Crystal record: Y2ScBN4 (P2/m)

This crystal was derived from Y2ScAlN4 (P2/m; itself made from ScN by substitution) by replacing Al by B.

We optimised the atoms and lattice with plane-wave PBEsol in VASP, keeping the symmetry. We then ran G0W0@PBE (VASP) on the result. For comparison we relaxed it with the machine-learned potential PET-MAD-S 1.6 and r2SCAN (VASP).

Computing times, on virtual CPUs of a shared server
Method | k-points | One run
PBEsol (VASP) | 5×7×5 | 1.8 min on 1 CPU
r2SCAN (VASP) | 5×7×5 | 2.6 min on 2 CPUs
r2SCAN0 (VASP) | 3×4×3 | 3.2 min on 8 CPUs
G0W0@PBE (VASP) | 2×3×2 | 7.5 min on 6 CPUs
PET-MAD-S 1.6 | n/a | under 1 s on 1 CPU
One run is the wall time to compute the 8-atom cell from scratch, at fixed geometry with those k-points, plus any analysis of its bands, orbitals and charges, which differs between methods.

A machine-learned potential finds that this structure, once disturbed, distorts and gains at least 672 meV per atom. The G0W0@PBE k-mesh misses a band edge, which was reached by a step of 0.51 eV along the PBEsol bands.

Property | PBEsol | G0W0@PBE | PET-MAD-S 1.6 | r2SCAN
Band gap (eV) | 0.05 | 0.62 | n/a | 0.57
Formation energy (eV/atom) | −0.906 | n/a | −0.967 | n/a
Volume per atom (Å³) | 11.92 | n/a | 12.18 | 12.25
Highest TO phonon at Γ (cm⁻¹) | 693 | n/a | 692 | n/a

The hybrid r2SCAN0 in the program VASP disagrees on the band gap, giving 2.18 eV.

At 0 K, PBEsol finds it unstable, with imaginary vibration at the zone centre (down to 650i cm⁻¹).

The crystal is monoclinic (P2/m). Its primitive cell in extended XYZ format, in Å:
8
Lattice="5.8313 0 -0.399 0 3.032 0 -2.3206 0 5.5517" pbc="T T T"
N 3.58 0 0.812
N 0.707 1.516 1.516
N -0.07 0 4.341
N 2.804 1.516 3.637
B 2.916 1.516 -0.2
Sc 1.755 0 2.576
Y 0 0 0
Y -1.16 1.516 2.776

Y has 6 N at 2.25 to 2.56 Å; Sc has 6 N at 2.13 to 2.54 Å; B has 4 N at 1.94 Å.